Relaxed structures: Ba3SnS4

In Ba3SnS4, every Sn atom was replaced by Ge or Pb. Each began in the structure of Ba3SnS4, and the atoms and the lattice relaxed within its symmetry.

Ba3SnS4 (P4/mmm), unstable to distortion according to a learned potential, relaxed in r2SCAN (VASP):
{"group": "P4/mmm", "cell": {"a": 4.457, "c": 12.565}, "sites": [["Ba", "1a", 0, 0, 0], ["Ba", "2h", 0.5, 0.5, 0.2581], ["S", "1c", 0.5, 0.5, 0], ["S", "1d", 0.5, 0.5, 0.5], ["S", "2g", 0, 0, 0.2604], ["Sn", "1b", 0, 0, 0.5]]}

Ba3SnS4 (P4/mmm), unstable to distortion according to a learned potential, relaxed in PBEsol (Quantum ESPRESSO):
{"group": "P4/mmm", "cell": {"a": 4.404, "c": 12.423}, "sites": [["Ba", "1a", 0, 0, 0], ["Ba", "2h", 0.5, 0.5, 0.2577], ["S", "1c", 0.5, 0.5, 0], ["S", "1d", 0.5, 0.5, 0.5], ["S", "2g", 0, 0, 0.2601], ["Sn", "1b", 0, 0, 0.5]]}

Ba3SnS4 (P4/mmm), unstable to distortion according to a learned potential, relaxed in BEEF-vdW (VASP):
{"group": "P4/mmm", "cell": {"a": 4.491, "c": 12.666}, "sites": [["Ba", "1a", 0, 0, 0], ["Ba", "2h", 0.5, 0.5, 0.2578], ["S", "1c", 0.5, 0.5, 0], ["S", "1d", 0.5, 0.5, 0.5], ["S", "2g", 0, 0, 0.259], ["Sn", "1b", 0, 0, 0.5]]}

Ba3GeS4 (P4/mmm), unstable to distortion according to a learned potential, relaxed in PBEsol (Quantum ESPRESSO):
{"group": "P4/mmm", "cell": {"a": 4.375, "c": 12.26}, "sites": [["Ba", "1a", 0, 0, 0], ["Ba", "2h", 0.5, 0.5, 0.2608], ["Ge", "1b", 0, 0, 0.5], ["S", "1c", 0.5, 0.5, 0], ["S", "1d", 0.5, 0.5, 0.5], ["S", "2g", 0, 0, 0.2692]]}

Ba3GeS4 (P4/mmm), unstable to distortion according to a learned potential, relaxed in BEEF-vdW (VASP):
{"group": "P4/mmm", "cell": {"a": 4.462, "c": 12.498}, "sites": [["Ba", "1a", 0, 0, 0], ["Ba", "2h", 0.5, 0.5, 0.2612], ["Ge", "1b", 0, 0, 0.5], ["S", "1c", 0.5, 0.5, 0], ["S", "1d", 0.5, 0.5, 0.5], ["S", "2g", 0, 0, 0.2672]]}

Ba3PbS4 (P4/mmm), unstable to distortion according to a learned potential, relaxed in PBEsol (Quantum ESPRESSO):
{"group": "P4/mmm", "cell": {"a": 4.418, "c": 12.478}, "sites": [["Ba", "1a", 0, 0, 0], ["Ba", "2h", 0.5, 0.5, 0.2566], ["Pb", "1b", 0, 0, 0.5], ["S", "1c", 0.5, 0.5, 0], ["S", "1d", 0.5, 0.5, 0.5], ["S", "2g", 0, 0, 0.2571]]}

Ba3PbS4 (P4/mmm), unstable to distortion according to a learned potential, relaxed in BEEF-vdW (VASP):
{"group": "P4/mmm", "cell": {"a": 4.504, "c": 12.719}, "sites": [["Ba", "1a", 0, 0, 0], ["Ba", "2h", 0.5, 0.5, 0.2566], ["Pb", "1b", 0, 0, 0.5], ["S", "1c", 0.5, 0.5, 0], ["S", "1d", 0.5, 0.5, 0.5], ["S", "2g", 0, 0, 0.2564]]}

Ba3GeS4 (P4/mmm), held on the lattice of Ba3SnS4, relaxed in r2SCAN (VASP):
{"group": "P4/mmm", "cell": {"a": 4.458, "c": 12.566}, "sites": [["Ba", "1a", 0, 0, 0], ["Ba", "2h", 0.5, 0.5, 0.2626], ["Ge", "1b", 0, 0, 0.5], ["S", "1c", 0.5, 0.5, 0], ["S", "1d", 0.5, 0.5, 0.5], ["S", "2g", 0, 0, 0.27]]}

Ba3GeS4 (P4/mmm), held on the lattice of Ba3SnS4, relaxed in PBEsol (Quantum ESPRESSO):
{"group": "P4/mmm", "cell": {"a": 4.404, "c": 12.423}, "sites": [["Ba", "1a", 0, 0, 0], ["Ba", "2h", 0.5, 0.5, 0.262], ["Ge", "1b", 0, 0, 0.5], ["S", "1c", 0.5, 0.5, 0], ["S", "1d", 0.5, 0.5, 0.5], ["S", "2g", 0, 0, 0.2701]]}

Ba3GeS4 (P4/mmm), held on the lattice of Ba3SnS4, relaxed in BEEF-vdW (VASP):
{"group": "P4/mmm", "cell": {"a": 4.491, "c": 12.666}, "sites": [["Ba", "1a", 0, 0, 0], ["Ba", "2h", 0.5, 0.5, 0.2624], ["Ge", "1b", 0, 0, 0.5], ["S", "1c", 0.5, 0.5, 0], ["S", "1d", 0.5, 0.5, 0.5], ["S", "2g", 0, 0, 0.2679]]}
